Trigonal KAuSeO6 from first principles

The starting structure is that of KCuTeO6 (P312), with Cu replaced by Au and Te replaced by Se.

We optimised the atoms and lattice with plane-wave PBE in VASP, keeping the symmetry. We then ran G0W0@PBE (VASP) and MS2 (GPAW) on the result. For comparison we relaxed it with the machine-learned potential SevenNet-0.

Computing times, on virtual CPUs of a shared server
Method | k-points | One run
PBE (VASP) | 5×5×4 | not given
MS2 (GPAW) | 5×5×4 | 6.6 min on 2 CPUs
HSE06@PBE (GPAW) | 3×3×2 | 98 s on 2 CPUs
G0W0@PBE (VASP) | 3×3×2 | not given
SevenNet-0 | n/a | under 1 s on 1 CPU
One run is the wall time to compute the 9-atom cell from scratch, at fixed geometry with those k-points, plus any analysis of its bands, orbitals and charges, which differs between methods.

The G0W0@PBE gap is rough, as its k-mesh is coarse.

The crystal is trigonal (P312). Its primitive cell in POSCAR format:
KAuSeO6
1.0
5.1178 0 0
-2.5589 4.4321 0
0 0 6.1086
O K Se Au
6 1 1 1
Direct
0.3859 0.0288 0.6737
0.9712 0.3571 0.6737
0.6429 0.6141 0.6737
0.9712 0.6141 0.3263
0.6429 0.0288 0.3263
0.3859 0.3571 0.3263
0 0 0
0.6667 0.3333 0.5
0.3333 0.6667 0.5

K has 6 O at 2.76 Å; Au has 6 O at 2.03 Å; Se has 6 O at 1.84 Å.

Band gap (eV): PBE gives 1.46, G0W0@PBE gives 2.88, MS2 gives 1.86
Formation energy (eV/atom): PBE gives −0.595, SevenNet-0 gives −0.559
Volume per atom (Å³): PBE gives 15.40, SevenNet-0 gives 15.75
Mean static permittivity: PBE gives 8.5
Bulk modulus (GPa): PBE gives 53, SevenNet-0 gives 52
Mean electronic permittivity: PBE gives 5.11
Shear modulus (GPa): PBE gives 27, SevenNet-0 gives 20
Debye temperature from elasticity (K): PBE gives 310, SevenNet-0 gives 268

In PBE the gap is direct; the valence edge is mainly O p; the conduction edge is mainly O p and Au d.

At 0 K, PBE finds no imaginary vibration at the zone centre.